Relaxed structures: ZnCdSn2O6

In ZnCdSn2O6, every Cd atom was replaced by Mg, Cu or Pb. Each began in the structure of ZnCdSn2O6, and the atoms and the lattice relaxed within its symmetry.

ZnCdSn2O6 (R3), relaxed in r2SCAN (VASP):
{"group": "R3", "cell": {"a": 5.413, "c": 14.11}, "sites": [["Cd", "3a", 0, 0, 0.7273], ["O", "9b", 0.0137, 0.6465, 0.2587], ["O", "9b", 0.0231, 0.4026, 0.7627], ["Sn", "3a", 0, 0, 0.5013], ["Sn", "3a", 0, 0, 0.9969], ["Zn", "3a", 0, 0, 0.2131]]}

MgZnSn2O6 (R3), relaxed in r2SCAN (VASP):
{"group": "R3", "cell": {"a": 5.259, "c": 14.048}, "sites": [["Mg", "3a", 0, 0, 0.2942], ["O", "9b", 0.031, 0.3585, 0.5699], ["O", "9b", 0.0398, 0.6767, 0.0683], ["Sn", "3a", 0, 0, 0.0001], ["Sn", "3a", 0, 0, 0.5039], ["Zn", "3a", 0, 0, 0.7843]]}

ZnCuSn2O6 (R3), spin-polarized, unstable to distortion according to a learned potential, relaxed in r2SCAN (VASP):
{"group": "R3", "cell": {"a": 5.267, "c": 14.042}, "sites": [["Cu", "3a", 0, 0, 0.7067], ["O", "9b", 0.0069, 0.3067, 0.0973], ["O", "9b", 0.0101, 0.7035, 0.5974], ["Sn", "3a", 0, 0, 0.4971], ["Sn", "3a", 0, 0, 0.9998], ["Zn", "3a", 0, 0, 0.215]]}

ZnCuSn2O6 (R3), spin-polarized, unstable to distortion according to a learned potential, relaxed in PBEsol (VASP):
{"group": "R3", "cell": {"a": 5.271, "c": 14.02}, "sites": [["Cu", "3a", 0, 0, 0.2943], ["O", "9b", 0.0318, 0.3627, 0.5687], ["O", "9b", 0.0363, 0.6734, 0.0686], ["Sn", "3a", 0, 0, 0.0009], ["Sn", "3a", 0, 0, 0.5039], ["Zn", "3a", 0, 0, 0.7862]]}

ZnPbSn2O6 (R3), relaxed in PBEsol (VASP):
{"group": "R3", "cell": {"a": 5.541, "c": 14.246}, "sites": [["O", "9b", 0.0356, 0.6943, 0.077], ["O", "9b", 0.1063, 0.3559, 0.5705], ["Pb", "3a", 0, 0, 0.2606], ["Sn", "3a", 0, 0, 0.0045], ["Sn", "3a", 0, 0, 0.497], ["Zn", "3a", 0, 0, 0.7926]]}

MgZnSn2O6 (R3), held on the lattice of ZnCdSn2O6, relaxed in r2SCAN (VASP):
{"group": "R3", "cell": {"a": 5.413, "c": 14.111}, "sites": [["Mg", "3a", 0, 0, 0.7073], ["O", "9b", 0.0114, 0.3101, 0.096], ["O", "9b", 0.0131, 0.7082, 0.5979], ["Sn", "3a", 0, 0, 0.0001], ["Sn", "3a", 0, 0, 0.4958], ["Zn", "3a", 0, 0, 0.2181]]}

MgZnSn2O6 (R3), held on the lattice of ZnCdSn2O6, relaxed in PBEsol (VASP):
{"group": "R3", "cell": {"a": 5.415, "c": 14.114}, "sites": [["Mg", "3a", 0, 0, 0.2926], ["O", "9b", 0.0352, 0.3589, 0.57], ["O", "9b", 0.0404, 0.677, 0.0685], ["Sn", "3a", 0, 0, 0.0008], ["Sn", "3a", 0, 0, 0.5046], ["Zn", "3a", 0, 0, 0.7838]]}
